Ba2SrCd6N6 (P-31m)

This crystal was derived from SrCa2N2 (P-3m1) by replacing Ca by Cd, then replacing 66.7% of the Sr by Ba in an ordered pattern.

How was it computed?
r2SCAN: meta-GGA DFT (VASP), gave the structure
HSE06: hybrid DFT (VASP), at the r2SCAN geometry
PBEsol: plane-wave DFT (VASP), relaxed for itself

Computing times, on virtual CPUs of a shared Intel Xeon server
Method | k-points | One run
r2SCAN (VASP) | 5×5×4 | 6 min on 2 CPUs
PBEsol (VASP) | 5×5×4 | 3.6 min on 2 CPUs
HSE06 (VASP) | 3×3×2 | 5.3 min on 16 CPUs
One run is the wall time to compute the 15-atom cell from scratch, at fixed geometry with those k-points, plus any analysis of its bands, orbitals and charges, which differs between methods.

Where are the atoms?
The crystal is trigonal (P-31m). Its primitive cell in fractional coordinates:
a, b, c = 6.702, 6.702, 6.781 Å; α, β, γ = 90°, 90°, 60°
N 0 0.6707 0.2566
N 0.3293 0 0.2566
N 0.6707 0.3293 0.2566
N 0.3293 0.6707 0.7434
N 0.6707 0 0.7434
N 0 0.3293 0.7434
Cd 0 0.6679 0.6362
Cd 0.3321 0 0.6362
Cd 0.6679 0.3321 0.6362
Cd 0.3321 0.6679 0.3638
Cd 0.6679 0 0.3638
Cd 0 0.3321 0.3638
Sr 0 0 0
Ba 0.3333 0.3333 0
Ba 0.6667 0.6667 0

Ba has 6 N at 2.84 Å; Sr has 6 N at 2.81 Å.

What is known of its stability?
At 0 K, the machine-learned potential PET-MAD-S 1.6 finds no imaginary vibration at the zone centre. Its r2SCAN energy of mixing from SrCd2N2 and BaCd2N2 in the P-3m1 structure is +9 meV/atom.

What does the calculation predict?
Property | r2SCAN | HSE06 | PBEsol
Band gap (eV) | 0.12 | 0.63 | 0.00
Formation energy (eV/atom) | −0.088 | n/a | −0.039
Volume per atom (Å³) | 17.59 | n/a | 17.12

The r2SCAN gap is so narrow that the bands may be crossed or inverted. N12 in the program VASP disagrees on the formation energy, giving 0.219 eV/atom.